Orthorhombic GaAl3PSb3 from first principles

The starting structure is that of AlSb (F-43m), with 1/4 of the Al replaced by Ga and 1/4 of the Sb replaced by P in one ordered arrangement.

Structure relaxed by PBE in the program VASP. Also run on that structure: the hybrid PBE0 (PySCF) and rSCAN (GPAW). Relaxed separately: the machine-learned potential PET-MAD-S 1.6.

Computing times, on virtual CPUs of a shared server
Method | k-points | One run
PBE (VASP) | 6×4×4 | not given
rSCAN (GPAW) | 6×4×4 | 5.5 min on 4 CPUs
PBE0 (PySCF) | 3×2×2 | not given
PET-MAD-S 1.6 | n/a | under 1 s on 1 CPU
One run is the wall time to compute the 8-atom cell from scratch, at fixed geometry with those k-points, plus any analysis of its bands, orbitals and charges, which differs between methods.

The formation energy's elemental references include orthorhombic P.

data_GaAl3PSb3
_symmetry_space_group_name_H-M 'Amm2'
_symmetry_Int_Tables_number 38
_cell_length_a 4.271
_cell_length_b 8.552
_cell_length_c 12.073
_cell_angle_alpha 90
_cell_angle_beta 90
_cell_angle_gamma 90
loop_
_atom_site_label
_atom_site_fract_x
_atom_site_fract_y
_atom_site_fract_z
Al1 0 0 0.0135
Al2 0.5 0.232 0.2427
P1 0.5 0 0.124
Ga1 0 0 0.5003
Sb1 0 0.2504 0.3748
Sb2 0.5 0 0.6273

Ga has 4 Sb at 2.62 to 2.63 Å.

Property | Method and value
Band gap (eV) | PBE gives 0.20, PBE0 gives 1.49, rSCAN gives 0.52
Formation energy (eV/atom) | PBE gives −0.221, PET-MAD-S 1.6 gives −0.315
Volume per atom (Å³) | PBE gives 27.56, PET-MAD-S 1.6 gives 26.88
Bulk modulus (GPa) | PBE gives 54, PET-MAD-S 1.6 gives 57
Shear modulus (GPa) | PBE gives 32, PET-MAD-S 1.6 gives 31

The PBE gap is so narrow that the bands may be crossed or inverted.

At 0 K, PBE finds no imaginary vibration at the zone centre.